Relaxed structures: TiNbO4

Films of TiNbO4 with (100) faces were cut to different thicknesses. Each has the bulk's composition, and bare surfaces. Indices refer to the conventional cell of the ordered crystal (Imm2). The in-plane lattice was held at the bulk's, and all atoms relaxed.

TiNbO4 (Imm2), relaxed in PBEsol (Quantum ESPRESSO):
{"group": "Imm2", "cell": {"a": 3.904, "b": 6.094, "c": 9.021}, "sites": [["Nb", "2a", 0, 0, 0.6339], ["O", "2a", 0, 0, 0.4138], ["O", "2b", 0, 0.5, 0.0844], ["O", "4d", 0, 0.252, 0.7513], ["Ti", "2b", 0, 0.5, 0.8653]]}

The (100) surface of TiNbO4 (Imm2), 3.9 Å film, relaxed in PBEsol (Quantum ESPRESSO):
12
Lattice="6.0941 0 0 0 9.0217 0 0 0 14.9534" pbc="T T F"
O 4.571 0.499 6.326
O 1.524 4.042 6.298
O 0.014 6.755 6.563
O 3.033 6.755 6.563
Ti 1.524 5.784 6.932
Nb 4.571 7.742 6.945
Ti 4.571 1.273 8.022
Nb 1.524 3.231 8.008
O 3.061 2.244 8.39
O 6.08 2.244 8.39
O 1.524 5.01 8.627
O 4.571 8.553 8.655

The (100) surface of TiNbO4 (Imm2), 5.9 Å film, relaxed in PBEsol (Quantum ESPRESSO):
18
Lattice="6.0941 0 0 0 9.0217 0 0 0 16.9067" pbc="T T F"
O 0.041 6.76 5.783
O 3.006 6.76 5.783
Ti 1.524 6.237 6.745
Nb 4.571 7.298 6.668
O 4.571 0.122 6.963
O 1.524 4.404 6.962
Ti 4.571 1.204 8.453
O 3.062 2.239 8.453
O 6.08 2.239 8.453
Nb 1.524 3.286 8.453
O 4.571 6.657 8.453
O 1.524 6.921 8.453
O 4.571 0.122 9.944
O 1.524 4.404 9.945
Ti 1.524 6.237 10.161
Nb 4.571 7.298 10.239
O 0.041 6.76 11.124
O 3.006 6.76 11.124

The (100) surface of TiNbO4 (Imm2), 7.8 Å film, relaxed in PBEsol (Quantum ESPRESSO):
24
Lattice="6.0941 0 0 0 9.0217 0 0 0 18.8601" pbc="T T F"
O 0.015 6.764 6.346
O 3.032 6.764 6.346
O 1.524 4.008 6.428
O 4.571 0.556 6.451
Ti 1.524 5.785 6.727
Nb 4.571 7.77 6.722
Nb 1.524 3.305 8.242
Ti 4.571 1.192 8.322
O 3.056 2.233 8.296
O 6.085 2.233 8.296
O 1.524 5.358 8.534
O 4.571 8.16 8.581
O 4.571 0.847 10.326
O 1.524 3.649 10.279
Ti 1.524 5.702 10.538
O 0.009 6.744 10.564
O 3.038 6.744 10.564
Nb 4.571 7.816 10.618
Ti 4.571 1.274 12.133
Nb 1.524 3.26 12.138
O 1.524 5.067 12.409
O 4.571 8.519 12.432
O 3.062 2.254 12.514
O 6.079 2.254 12.514
